Relaxed structures: HfGeSi4N8

One point defect at a time was put into HfGeSi4N8: O interstitial; Li interstitial; H interstitial. The perfect cell has 28 atoms. Its lattice was held, and the atoms relaxed.

HfGeSi4N8 (I-4), relaxed in PBEsol (VASP):
{"group": "I-4", "cell": {"a": 6.738, "c": 6.6}, "sites": [["Ge", "2a", 0, 0, 0], ["Hf", "2d", 0, 0.5, 0.75], ["N", "8g", 0.0387, 0.2363, 0.1507], ["N", "8g", 0.0414, 0.2532, 0.5877], ["Si", "8g", 0.1079, 0.7524, 0.374]]}

A neutral O interstitial in HfGeSi4N8 (I-4), 28-atom cell, relaxed in PBEsol (VASP):
29
Lattice="0 0 -6.5997 0 -6.7384 0 -6.7384 0 0" pbc="T T T"
Ge -0.03 -0.038 -6.504
N -5.166 -3.66 -5.999
N -1.594 -3.148 -5.98
Si -4.144 -5.022 -5.751
Si -2.598 -1.779 -5.784
N -1.673 -0.316 -5.65
N -5.125 -6.512 -5.604
Hf -6.732 -3.474 -4.783
N -3.194 -4.978 -4.261
N -3.59 -1.821 -4.349
Si -1.852 -6.15 -4.167
Si -5.039 -0.798 -4.136
N -0.43 -5.303 -4.014
N -6.49 -1.672 -3.898
Ge -3.193 -3.328 -3.314
O -5.682 -3.923 -2.926
N -5.045 -6.563 -2.696
N -1.804 -0.364 -2.699
Si -6.313 -5.44 -2.558
Si -0.7 -1.671 -2.446
N -1.646 -3.171 -2.309
N -4.662 -3.286 -2.224
Hf -3.41 -6.733 -1.56
N -0.31 -5.272 -0.993
N -6.493 -1.573 -0.957
Si -1.676 -4.135 -0.794
Si -5.04 -2.557 -0.719
N -3.12 -5.031 -0.547
N -3.602 -1.69 -0.541

A neutral Li interstitial in HfGeSi4N8 (I-4), 28-atom cell, relaxed in PBEsol (VASP):
29
Lattice="0 0 -6.5997 0 -6.7384 0 -6.7384 0 0" pbc="T T T"
N -4.869 -3.694 -5.996
N -1.897 -3.158 -5.966
Si -2.696 -1.631 -5.75
N -5.23 -6.451 -5.583
Si -3.957 -5.167 -5.605
N -1.485 -0.34 -5.594
Hf -0.005 -3.31 -5.221
N -3.593 -1.489 -4.183
Si -1.551 -6.116 -4.143
N -3.109 -5.322 -4.101
Si -5.164 -0.685 -4.115
N -0.342 -4.888 -4.027
N -6.4 -1.878 -3.871
Ge -3.377 -3.372 -3.396
N -5.248 -6.433 -2.662
N -1.43 -0.289 -2.675
Si -6.173 -4.978 -2.597
Si -0.662 -1.804 -2.436
N -4.955 -3.673 -2.233
N -1.828 -3.129 -2.246
Hf -3.328 -0.058 -1.996
N -0.276 -5.051 -0.969
N -6.478 -1.759 -0.88
Li -5.015 -5.005 -0.823
Si -1.824 -4.135 -0.812
Si -4.93 -2.621 -0.812
N -3.096 -5.309 -0.574
N -3.652 -1.505 -0.607
Ge -0.011 -0.036 -0.076

A neutral H interstitial in HfGeSi4N8 (I-4), 28-atom cell, relaxed in PBEsol (VASP):
29
Lattice="0 0 -6.5997 0 -6.7384 0 -6.7384 0 0" pbc="T T T"
H -4.662 -0.453 -6.226
N -1.911 -3.088 -5.958
N -4.88 -3.615 -5.947
Si -3.995 -5.045 -5.717
Si -2.695 -1.603 -5.698
N -5.148 -6.493 -5.566
N -1.588 -0.247 -5.508
Hf -0.023 -3.336 -5.226
N -3.1 -5.046 -4.179
N -3.659 -1.629 -4.183
Si -1.568 -5.98 -4.083
Si -5.192 -0.729 -4.034
N -0.26 -4.864 -3.916
N -6.474 -1.856 -3.877
Ge -3.39 -3.341 -3.347
N -5.227 -6.446 -2.646
N -1.504 -0.227 -2.638
Si -6.055 -4.931 -2.439
Si -0.704 -1.761 -2.429
N -4.863 -3.635 -2.266
N -1.92 -3.035 -2.266
Hf -3.363 -6.719 -1.862
N -0.247 -4.8 -0.902
N -6.54 -1.885 -0.885
Si -1.814 -4.016 -0.822
Si -4.978 -2.679 -0.81
N -3.064 -5.209 -0.579
N -3.744 -1.454 -0.519
Ge -0.166 -6.691 -0.178
